Relaxed structures: Pb3CdSnS5

In Pb3CdSnS5, every Cd atom was replaced by Mg, Zn or Hg. Each began in the structure of Pb3CdSnS5, and the atoms and the lattice relaxed within its symmetry.

Pb3MgSnS5 (I4mm), held on the lattice of Pb3CdSnS5, relaxed in PBEsol (VASP):
{"group": "I4mm", "cell": {"a": 4.117, "c": 28.733}, "sites": [["Mg", "2a", 0, 0, 0.4008], ["Pb", "2a", 0, 0, 0.1997], ["Pb", "2a", 0, 0, 0.598], ["Pb", "2a", 0, 0, 0.8044], ["S", "2a", 0, 0, 0.1021], ["S", "2a", 0, 0, 0.3134], ["S", "2a", 0, 0, 0.4885], ["S", "2a", 0, 0, 0.6981], ["S", "2a", 0, 0, 0.9019], ["Sn", "2a", 0, 0, 0.9931]]}
